Relaxed structures: ScNbO4

A uniaxial stress strained ScNbO4 along [001]. Positive strain is tensile. The atoms and the rest of the lattice relaxed, so that the only stress is the imposed one.

ScNbO4 (P2/c), relaxed in BLYP (Quantum ESPRESSO):
{"group": "P2/c", "cell": {"a": 4.868, "b": 5.827, "c": 5.18, "beta": 90.87}, "sites": [["Nb", "2f", 0.5, 0.3194, 0.25], ["O", "4g", 0.2357, 0.1194, 0.0942], ["O", "4g", 0.2826, 0.3896, 0.5653], ["Sc", "2e", 0, 0.1786, 0.75]]}

ScNbO4 (P2/c), -2% uniaxial strain along [001], relaxed in r2SCAN (our DFT code):
{"group": "P2/c", "cell": {"a": 4.866, "b": 5.706, "c": 4.991, "beta": 90.81}, "sites": [["Nb", "2f", 0.5, 0.3123, 0.25], ["O", "4g", 0.2367, 0.1124, 0.092], ["O", "4g", 0.2815, 0.3962, 0.5633], ["Sc", "2e", 0, 0.1857, 0.75]]}

ScNbO4 (P2/c), -2% uniaxial strain along [001], relaxed in PBEsol (our DFT code):
{"group": "P2/c", "cell": {"a": 4.853, "b": 5.682, "c": 4.971, "beta": 90.82}, "sites": [["Nb", "2f", 0.5, 0.3126, 0.25], ["O", "4g", 0.236, 0.1117, 0.0919], ["O", "4g", 0.2815, 0.3966, 0.5642], ["Sc", "2e", 0, 0.1856, 0.75]]}

ScNbO4 (P2/c), -2% uniaxial strain along [001], relaxed in r2SCAN+SOC (our DFT code):
{"group": "P2/c", "cell": {"a": 4.866, "b": 5.706, "c": 4.991, "beta": 90.81}, "sites": [["Nb", "2f", 0.5, 0.3123, 0.25], ["O", "4g", 0.2367, 0.1124, 0.092], ["O", "4g", 0.2815, 0.3962, 0.5633], ["Sc", "2e", 0, 0.1857, 0.75]]}

ScNbO4 (P2/c), -2% uniaxial strain along [001], relaxed in HSE06 (our DFT code):
{"group": "P2/c", "cell": {"a": 4.85, "b": 5.699, "c": 4.982, "beta": 90.91}, "sites": [["Nb", "2f", 0.5, 0.3144, 0.25], ["O", "4g", 0.2368, 0.1147, 0.0938], ["O", "4g", 0.2828, 0.3954, 0.5637], ["Sc", "2e", 0, 0.1844, 0.75]]}

ScNbO4 (P2/c), -2% uniaxial strain along [001], relaxed in HISS (our DFT code):
{"group": "P2/c", "cell": {"a": 4.839, "b": 5.666, "c": 4.975, "beta": 91.02}, "sites": [["Nb", "2f", 0.5, 0.315, 0.25], ["O", "4g", 0.2371, 0.1143, 0.0943], ["O", "4g", 0.2833, 0.396, 0.5632], ["Sc", "2e", 0, 0.1837, 0.75]]}

ScNbO4 (P2/c), -1% uniaxial strain along [001], relaxed in r2SCAN (our DFT code):
{"group": "P2/c", "cell": {"a": 4.844, "b": 5.696, "c": 5.042, "beta": 90.94}, "sites": [["Nb", "2f", 0.5, 0.3142, 0.25], ["O", "4g", 0.2364, 0.1133, 0.0924], ["O", "4g", 0.2815, 0.395, 0.5627], ["Sc", "2e", 0, 0.184, 0.75]]}

ScNbO4 (P2/c), -1% uniaxial strain along [001], relaxed in PBEsol (our DFT code):
{"group": "P2/c", "cell": {"a": 4.83, "b": 5.672, "c": 5.021, "beta": 90.97}, "sites": [["Nb", "2f", 0.5, 0.3146, 0.25], ["O", "4g", 0.2356, 0.1127, 0.0922], ["O", "4g", 0.2814, 0.3954, 0.5635], ["Sc", "2e", 0, 0.1839, 0.75]]}

ScNbO4 (P2/c), -1% uniaxial strain along [001], relaxed in r2SCAN+SOC (our DFT code):
{"group": "P2/c", "cell": {"a": 4.844, "b": 5.696, "c": 5.042, "beta": 90.94}, "sites": [["Nb", "2f", 0.5, 0.3142, 0.25], ["O", "4g", 0.2364, 0.1134, 0.0924], ["O", "4g", 0.2815, 0.395, 0.5627], ["Sc", "2e", 0, 0.184, 0.75]]}

ScNbO4 (P2/c), -1% uniaxial strain along [001], relaxed in HSE06 (our DFT code):
{"group": "P2/c", "cell": {"a": 4.828, "b": 5.689, "c": 5.033, "beta": 91.05}, "sites": [["Nb", "2f", 0.5, 0.3162, 0.25], ["O", "4g", 0.2365, 0.1155, 0.094], ["O", "4g", 0.2828, 0.3943, 0.563], ["Sc", "2e", 0, 0.1828, 0.75]]}

ScNbO4 (P2/c), -1% uniaxial strain along [001], relaxed in HISS (our DFT code):
{"group": "P2/c", "cell": {"a": 4.817, "b": 5.657, "c": 5.025, "beta": 91.16}, "sites": [["Nb", "2f", 0.5, 0.3169, 0.25], ["O", "4g", 0.2367, 0.1152, 0.0946], ["O", "4g", 0.2833, 0.3949, 0.5626], ["Sc", "2e", 0, 0.1821, 0.75]]}

ScNbO4 (P2/c), +1% uniaxial strain along [001], relaxed in r2SCAN (our DFT code):
{"group": "P2/c", "cell": {"a": 4.799, "b": 5.681, "c": 5.144, "beta": 91.2}, "sites": [["Nb", "2f", 0.5, 0.3184, 0.25], ["O", "4g", 0.2356, 0.1156, 0.0933], ["O", "4g", 0.2816, 0.3924, 0.5618], ["Sc", "2e", 0, 0.1804, 0.75]]}

ScNbO4 (P2/c), +1% uniaxial strain along [001], relaxed in PBEsol (our DFT code):
{"group": "P2/c", "cell": {"a": 4.785, "b": 5.657, "c": 5.123, "beta": 91.25}, "sites": [["Nb", "2f", 0.5, 0.3189, 0.25], ["O", "4g", 0.2348, 0.115, 0.0931], ["O", "4g", 0.2815, 0.3925, 0.5625], ["Sc", "2e", 0, 0.1802, 0.75]]}

ScNbO4 (P2/c), +1% uniaxial strain along [001], relaxed in r2SCAN+SOC (our DFT code):
{"group": "P2/c", "cell": {"a": 4.799, "b": 5.681, "c": 5.143, "beta": 91.2}, "sites": [["Nb", "2f", 0.5, 0.3184, 0.25], ["O", "4g", 0.2356, 0.1156, 0.0933], ["O", "4g", 0.2816, 0.3924, 0.5618], ["Sc", "2e", 0, 0.1804, 0.75]]}

ScNbO4 (P2/c), +1% uniaxial strain along [001], relaxed in HSE06 (our DFT code):
{"group": "P2/c", "cell": {"a": 4.785, "b": 5.67, "c": 5.134, "beta": 91.31}, "sites": [["Nb", "2f", 0.5, 0.3202, 0.25], ["O", "4g", 0.2357, 0.1176, 0.0949], ["O", "4g", 0.283, 0.3918, 0.562], ["Sc", "2e", 0, 0.1793, 0.75]]}

ScNbO4 (P2/c), +1% uniaxial strain along [001], relaxed in HISS (our DFT code):
{"group": "P2/c", "cell": {"a": 4.773, "b": 5.641, "c": 5.127, "beta": 91.43}, "sites": [["Nb", "2f", 0.5, 0.3208, 0.25], ["O", "4g", 0.236, 0.1173, 0.0954], ["O", "4g", 0.2834, 0.3924, 0.5615], ["Sc", "2e", 0, 0.1787, 0.75]]}

ScNbO4 (P2/c), +2% uniaxial strain along [001], relaxed in r2SCAN (our DFT code):
{"group": "P2/c", "cell": {"a": 4.776, "b": 5.674, "c": 5.195, "beta": 91.33}, "sites": [["Nb", "2f", 0.5, 0.3206, 0.25], ["O", "4g", 0.2352, 0.1168, 0.0939], ["O", "4g", 0.2817, 0.391, 0.5615], ["Sc", "2e", 0, 0.1785, 0.75]]}

ScNbO4 (P2/c), +2% uniaxial strain along [001], relaxed in PBEsol (our DFT code):
{"group": "P2/c", "cell": {"a": 4.763, "b": 5.65, "c": 5.174, "beta": 91.38}, "sites": [["Nb", "2f", 0.5, 0.3213, 0.25], ["O", "4g", 0.2343, 0.1164, 0.0937], ["O", "4g", 0.2817, 0.391, 0.5622], ["Sc", "2e", 0, 0.1782, 0.75]]}

ScNbO4 (P2/c), +2% uniaxial strain along [001], relaxed in BLYP (Quantum ESPRESSO):
{"group": "P2/c", "cell": {"a": 4.828, "b": 5.803, "c": 5.283, "beta": 91.11}, "sites": [["Nb", "2f", 0.5, 0.3232, 0.25], ["O", "4g", 0.2348, 0.1213, 0.0951], ["O", "4g", 0.2829, 0.3872, 0.5642], ["Sc", "2e", 0, 0.1752, 0.75]]}

ScNbO4 (P2/c), +2% uniaxial strain along [001], relaxed in r2SCAN+SOC (our DFT code):
{"group": "P2/c", "cell": {"a": 4.777, "b": 5.674, "c": 5.194, "beta": 91.33}, "sites": [["Nb", "2f", 0.5, 0.3206, 0.25], ["O", "4g", 0.2352, 0.1168, 0.0939], ["O", "4g", 0.2817, 0.391, 0.5615], ["Sc", "2e", 0, 0.1785, 0.75]]}

ScNbO4 (P2/c), +2% uniaxial strain along [001], relaxed in HSE06 (our DFT code):
{"group": "P2/c", "cell": {"a": 4.763, "b": 5.662, "c": 5.185, "beta": 91.44}, "sites": [["Nb", "2f", 0.5, 0.3223, 0.25], ["O", "4g", 0.2352, 0.1188, 0.0954], ["O", "4g", 0.2831, 0.3904, 0.5616], ["Sc", "2e", 0, 0.1775, 0.75]]}

ScNbO4 (P2/c), +2% uniaxial strain along [001], relaxed in HISS (our DFT code):
{"group": "P2/c", "cell": {"a": 4.751, "b": 5.634, "c": 5.178, "beta": 91.56}, "sites": [["Nb", "2f", 0.5, 0.3229, 0.25], ["O", "4g", 0.2355, 0.1185, 0.0959], ["O", "4g", 0.2835, 0.3911, 0.5611], ["Sc", "2e", 0, 0.1769, 0.75]]}

ScNbO4 (P2/c), +2% uniaxial strain along [001], other dimensions held, relaxed in r2SCAN (our DFT code):
{"group": "P2/c", "cell": {"a": 4.821, "b": 5.688, "c": 5.195, "beta": 91.1}, "sites": [["Nb", "2f", 0.5, 0.3199, 0.25], ["O", "4g", 0.235, 0.1181, 0.0943], ["O", "4g", 0.2833, 0.3903, 0.5625], ["Sc", "2e", 0, 0.1787, 0.75]]}

ScNbO4 (P2/c), +2% uniaxial strain along [001], other dimensions held, relaxed in PBEsol (our DFT code):
{"group": "P2/c", "cell": {"a": 4.808, "b": 5.664, "c": 5.174, "beta": 91.13}, "sites": [["Nb", "2f", 0.5, 0.3206, 0.25], ["O", "4g", 0.2341, 0.1177, 0.0942], ["O", "4g", 0.2834, 0.3902, 0.5634], ["Sc", "2e", 0, 0.1782, 0.75]]}

ScNbO4 (P2/c), +2% uniaxial strain along [001], other dimensions held, relaxed in r2SCAN+SOC (our DFT code):
{"group": "P2/c", "cell": {"a": 4.821, "b": 5.688, "c": 5.194, "beta": 91.1}, "sites": [["Nb", "2f", 0.5, 0.3198, 0.25], ["O", "4g", 0.235, 0.1181, 0.0943], ["O", "4g", 0.2833, 0.3903, 0.5625], ["Sc", "2e", 0, 0.1788, 0.75]]}

ScNbO4 (P2/c), +2% uniaxial strain along [001], other dimensions held, relaxed in HSE06 (our DFT code):
{"group": "P2/c", "cell": {"a": 4.807, "b": 5.679, "c": 5.185, "beta": 91.2}, "sites": [["Nb", "2f", 0.5, 0.3216, 0.25], ["O", "4g", 0.2352, 0.12, 0.0958], ["O", "4g", 0.2846, 0.3899, 0.5625], ["Sc", "2e", 0, 0.1778, 0.75]]}

ScNbO4 (P2/c), +2% uniaxial strain along [001], other dimensions held, relaxed in HISS (our DFT code):
{"group": "P2/c", "cell": {"a": 4.795, "b": 5.648, "c": 5.178, "beta": 91.32}, "sites": [["Nb", "2f", 0.5, 0.3222, 0.25], ["O", "4g", 0.2355, 0.1196, 0.0964], ["O", "4g", 0.2851, 0.3906, 0.562], ["Sc", "2e", 0, 0.1771, 0.75]]}
